Relaxed structures: Ti4Ag3Au5

The Au and Ag atoms of Ti4Ag3Au5 were arranged in different patterns on the sites that they share. All patterns used one cell of 12 atoms with 8 of these sites, and the atoms and the lattice relaxed.

Ti4Ag3Au5 (I4mm), I4mm order with 60% unlike pairs, relaxed in PBEsol (VASP):
{"group": "I4mm", "cell": {"a": 4.267, "c": 21.99}, "sites": [["Ag", "2a", 0, 0, 0.0439], ["Ag", "2a", 0, 0, 0.5438], ["Ag", "2a", 0, 0, 0.8735], ["Au", "2a", 0, 0, 0.3686], ["Au", "4b", 0, 0.5, 0.1319], ["Au", "4b", 0, 0.5, 0.458], ["Ti", "2a", 0, 0, 0.2085], ["Ti", "2a", 0, 0, 0.7095], ["Ti", "4b", 0, 0.5, 0.2902]]}

Ti4Ag3Au5 (I4mm), I4mm order with 40% unlike pairs, relaxed in r2SCAN (VASP):
{"group": "I4mm", "cell": {"a": 4.321, "c": 22.195}, "sites": [["Ag", "2a", 0, 0, 0.6278], ["Ag", "4b", 0, 0.5, 0.044], ["Au", "2a", 0, 0, 0.1338], ["Au", "2a", 0, 0, 0.458], ["Au", "2a", 0, 0, 0.9581], ["Au", "4b", 0, 0.5, 0.3689], ["Ti", "2a", 0, 0, 0.2924], ["Ti", "2a", 0, 0, 0.7914], ["Ti", "4b", 0, 0.5, 0.2103]]}

Ti4Ag3Au5 (I4mm), I4mm order with 40% unlike pairs, relaxed in PBEsol (VASP):
{"group": "I4mm", "cell": {"a": 4.271, "c": 21.953}, "sites": [["Ag", "2a", 0, 0, 0.6278], ["Ag", "4b", 0, 0.5, 0.0439], ["Au", "2a", 0, 0, 0.133], ["Au", "2a", 0, 0, 0.4582], ["Au", "2a", 0, 0, 0.9582], ["Au", "4b", 0, 0.5, 0.3694], ["Ti", "2a", 0, 0, 0.2921], ["Ti", "2a", 0, 0, 0.7912], ["Ti", "4b", 0, 0.5, 0.2104]]}

Ti4Ag3Au5 (I4mm), I4mm order with 30% unlike pairs, relaxed in r2SCAN (VASP):
{"group": "I4mm", "cell": {"a": 4.342, "c": 22.0}, "sites": [["Ag", "2a", 0, 0, 0.0434], ["Ag", "4b", 0, 0.5, 0.1287], ["Au", "2a", 0, 0, 0.369], ["Au", "2a", 0, 0, 0.5445], ["Au", "2a", 0, 0, 0.8687], ["Au", "4b", 0, 0.5, 0.4575], ["Ti", "2a", 0, 0, 0.2124], ["Ti", "2a", 0, 0, 0.7115], ["Ti", "4b", 0, 0.5, 0.2929]]}

Ti4Ag3Au5 (I4mm), I4mm order with 30% unlike pairs, relaxed in PBEsol (VASP):
{"group": "I4mm", "cell": {"a": 4.284, "c": 21.855}, "sites": [["Ag", "2a", 0, 0, 0.0435], ["Ag", "4b", 0, 0.5, 0.1286], ["Au", "2a", 0, 0, 0.3695], ["Au", "2a", 0, 0, 0.5443], ["Au", "2a", 0, 0, 0.8693], ["Au", "4b", 0, 0.5, 0.4578], ["Ti", "2a", 0, 0, 0.2121], ["Ti", "2a", 0, 0, 0.7114], ["Ti", "4b", 0, 0.5, 0.2925]]}
